Relaxed structures: Ca2RhAl3

One point defect at a time was put into Ca2RhAl3: Al vacancy; Rh-on-Al antisite. The perfect cell has 24 atoms. Its lattice was held, and the atoms relaxed.

A neutral Al vacancy in Ca2RhAl3 (R-3m), 24-atom cell, relaxed in r2SCAN:
{"group": "C2/m", "cell": {"a": 10.973, "b": 11.018, "c": 7.775, "beta": 90.33}, "sites": [["Al", "2a", 0, 0, 0], ["Al", "4f", 0.25, 0.25, 0.5], ["Al", "8j", 0.1244, 0.1276, 0.75], ["Al", "8j", 0.1325, 0.3778, 0.7504], ["Ca", "4i", 0.1209, 0.5, 0.3699], ["Ca", "4i", 0.1211, 0, 0.3749], ["Ca", "8j", 0.126, 0.2537, 0.1268], ["Rh", "4h", 0, 0.2532, 0.5], ["Rh", "4i", 0.2353, 0, 0.013]]}

A neutral Al vacancy in Ca2RhAl3 (R-3m), 24-atom cell, relaxed in PBEsol:
{"group": "C2/m", "cell": {"a": 10.88, "b": 10.978, "c": 7.728, "beta": 90.73}, "sites": [["Al", "2a", 0, 0, 0], ["Al", "4f", 0.25, 0.25, 0.5], ["Al", "8j", 0.1244, 0.1273, 0.7498], ["Al", "8j", 0.1315, 0.3777, 0.7514], ["Ca", "4i", 0.1208, 0.5, 0.3691], ["Ca", "4i", 0.1216, 0, 0.3745], ["Ca", "8j", 0.1261, 0.2535, 0.1267], ["Rh", "4h", 0, 0.2536, 0.5], ["Rh", "4i", 0.2361, 0, 0.0125]]}

A neutral Al vacancy in Ca2RhAl3 (R-3m), 24-atom cell, relaxed in r2SCAN+SOC:
{"group": "C2/m", "cell": {"a": 10.972, "b": 11.019, "c": 7.775, "beta": 90.34}, "sites": [["Al", "2a", 0, 0, 0], ["Al", "4f", 0.25, 0.25, 0.5], ["Al", "8j", 0.1245, 0.1275, 0.75], ["Al", "8j", 0.1326, 0.3778, 0.7503], ["Ca", "4i", 0.1208, 0.5, 0.3701], ["Ca", "4i", 0.1211, 0, 0.3749], ["Ca", "8j", 0.1259, 0.2537, 0.1268], ["Rh", "4h", 0, 0.2532, 0.5], ["Rh", "4i", 0.2353, 0, 0.0131]]}

A neutral Rh-on-Al antisite in Ca2RhAl3 (R-3m), 24-atom cell, relaxed in r2SCAN:
{"group": "C2/m", "cell": {"a": 10.973, "b": 11.018, "c": 7.775, "beta": 90.33}, "sites": [["Al", "2a", 0, 0, 0], ["Al", "4f", 0.25, 0.25, 0.5], ["Al", "8j", 0.1244, 0.1275, 0.7474], ["Al", "8j", 0.1248, 0.3795, 0.7632], ["Ca", "4i", 0.1205, 0.5, 0.3651], ["Ca", "4i", 0.1243, 0, 0.372], ["Ca", "8j", 0.1256, 0.2556, 0.1265], ["Rh", "2b", 0, 0.5, 0], ["Rh", "4h", 0, 0.2487, 0.5], ["Rh", "4i", 0.2348, 0, 0.0033]]}

A neutral Rh-on-Al antisite in Ca2RhAl3 (R-3m), 24-atom cell, relaxed in PBEsol:
{"group": "C2/m", "cell": {"a": 10.88, "b": 10.978, "c": 7.728, "beta": 90.73}, "sites": [["Al", "2a", 0, 0, 0], ["Al", "4f", 0.25, 0.25, 0.5], ["Al", "8j", 0.1238, 0.3789, 0.7632], ["Al", "8j", 0.1242, 0.1271, 0.7477], ["Ca", "4i", 0.1208, 0.5, 0.3643], ["Ca", "4i", 0.1248, 0, 0.3719], ["Ca", "8j", 0.1259, 0.2554, 0.1264], ["Rh", "2b", 0, 0.5, 0], ["Rh", "4h", 0, 0.2498, 0.5], ["Rh", "4i", 0.2361, 0, 0.0032]]}

A neutral Rh-on-Al antisite in Ca2RhAl3 (R-3m), 24-atom cell, relaxed in r2SCAN+SOC:
{"group": "C2/m", "cell": {"a": 10.972, "b": 11.019, "c": 7.775, "beta": 90.34}, "sites": [["Al", "2a", 0, 0, 0], ["Al", "4f", 0.25, 0.25, 0.5], ["Al", "8j", 0.1243, 0.1273, 0.7474], ["Al", "8j", 0.1245, 0.3793, 0.7633], ["Ca", "4i", 0.1207, 0.5, 0.3648], ["Ca", "4i", 0.1243, 0, 0.372], ["Ca", "8j", 0.1256, 0.2554, 0.1265], ["Rh", "2b", 0, 0.5, 0], ["Rh", "4h", 0, 0.249, 0.5], ["Rh", "4i", 0.2352, 0, 0.0037]]}
